Relaxed structures: TiS2

In TiS2, one Ti atom in 8 was replaced by Mn or Ag. All runs used one cell of 24 atoms, in which the atoms and the lattice relaxed.

Mn substituting for Ti in TiS2 (I41/amd), 1 in 8, spin-polarized, relaxed in PBEsol:
{"group": "P2/m", "cell": {"a": 6.77, "b": 6.797, "c": 9.527, "beta": 90.33}, "sites": [["Mn", "1c", 0, 0, 0.5], ["S", "2m", 0.0036, 0, 0.2567], ["S", "2m", 0.4995, 0, 0.7515], ["S", "2n", 0.0028, 0.5, 0.2521], ["S", "2n", 0.4991, 0.5, 0.7469], ["S", "4o", 0.2416, 0.2439, 0.4971], ["S", "4o", 0.2498, 0.249, 0.0007], ["Ti", "1b", 0, 0.5, 0], ["Ti", "1e", 0.5, 0.5, 0], ["Ti", "1g", 0.5, 0, 0.5], ["Ti", "4o", 0.2481, 0.2497, 0.7485]]}

Mn substituting for Ti in TiS2 (I41/amd), 1 in 8, spin-polarized, relaxed in r2SCAN:
{"group": "P2/m", "cell": {"a": 6.918, "b": 6.939, "c": 9.749, "beta": 90.23}, "sites": [["Mn", "1c", 0, 0, 0.5], ["S", "2m", 0.004, 0, 0.7416], ["S", "2m", 0.495, 0, 0.7486], ["S", "2n", 0.0044, 0.5, 0.7518], ["S", "2n", 0.4945, 0.5, 0.7504], ["S", "4o", 0.2434, 0.2392, 0.5012], ["S", "4o", 0.2499, 0.2548, 0.9981], ["Ti", "1b", 0, 0.5, 0], ["Ti", "1e", 0.5, 0.5, 0], ["Ti", "1g", 0.5, 0, 0.5], ["Ti", "4o", 0.2496, 0.2497, 0.7497]]}

Ag substituting for Ti in TiS2 (I41/amd), 1 in 8, relaxed in PBEsol:
{"group": "P2/m", "cell": {"a": 6.895, "b": 6.785, "c": 9.666, "beta": 91.29}, "sites": [["Ag", "1g", 0.5, 0, 0.5], ["S", "2m", 0.0044, 0, 0.2498], ["S", "2m", 0.4896, 0, 0.7559], ["S", "2n", 0.005, 0.5, 0.2485], ["S", "2n", 0.491, 0.5, 0.7517], ["S", "4o", 0.2358, 0.2583, 0.506], ["S", "4o", 0.2503, 0.2515, 0.0029], ["Ti", "1b", 0, 0.5, 0], ["Ti", "1c", 0, 0, 0.5], ["Ti", "1e", 0.5, 0.5, 0], ["Ti", "4o", 0.2437, 0.2486, 0.7534]]}

Ag substituting for Ti in TiS2 (I41/amd), 1 in 8, relaxed in r2SCAN:
{"group": "P2/m", "cell": {"a": 7.026, "b": 6.908, "c": 9.88, "beta": 91.31}, "sites": [["Ag", "1g", 0.5, 0, 0.5], ["S", "2m", 0.0001, 0, 0.2525], ["S", "2m", 0.4834, 0, 0.7531], ["S", "2n", 0.0011, 0.5, 0.2445], ["S", "2n", 0.486, 0.5, 0.7549], ["S", "4o", 0.2349, 0.2531, 0.5085], ["S", "4o", 0.2502, 0.2561, 0.9992], ["Ti", "1b", 0, 0.5, 0], ["Ti", "1c", 0, 0, 0.5], ["Ti", "1e", 0.5, 0.5, 0], ["Ti", "4o", 0.243, 0.2485, 0.7524]]}
